Pd4HfSi (Pmmn)

Pd4HfSi was modelled from Ni4GeSi (Pmmn; itself made from Ni2Si by substitution) by replacing Ni by Pd, then replacing Ge by Hf.

Method
PBE: plane-wave DFT (VASP), gave the structure
MACE-MPA-0: machine-learned potential, relaxed for itself

Computing times, on virtual CPUs of a shared server
Method | k-points | One run
PBE (VASP) | 7×5×4 | 4.6 min on 1 CPU
r2SCAN (VASP) | 7×5×4 | 2.6 min on 4 CPUs
MACE-MPA-0 | n/a | under 1 s on 1 CPU
One run is the wall time to compute the 12-atom cell from scratch, at fixed geometry with those k-points, plus any analysis of its bands, orbitals and charges, which differs between methods.

A machine-learned potential finds that this structure, once disturbed, distorts and gains at least 61 meV per atom. The density of states is a broadened average over interpolated bands, and can be 20% or more from the value at the Fermi level itself.

Structure
{"space_group": "Pmmn (No. 59, origin choice 1)", "abc_angstrom": [4.481, 5.579, 7.584], "angles": [90, 90, 90], "sites": [["Si", "2a", 0, 0, 0.4315], ["Pd", "2a", 0, 0, 0.1161], ["Pd", "4e", 0, 0.2421, 0.755], ["Pd", "2b", 0, 0.5, 0.4357], ["Hf", "2b", 0, 0.5, 0.0797]]}

Properties
Property | Method and value
Formation energy (eV/atom) | PBE gives −0.637, MACE-MPA-0 gives −0.654
Volume per atom (Å³) | PBE gives 15.80, MACE-MPA-0 gives 15.82
Density of states within 0.4 eV of E_F (states/eV per atom) | PBE gives 0.45

It has no band gap in PBE.

Stability
At 0 K, MACE-MPA-0 finds it unstable, with imaginary vibration at the zone centre (down to 111i cm⁻¹).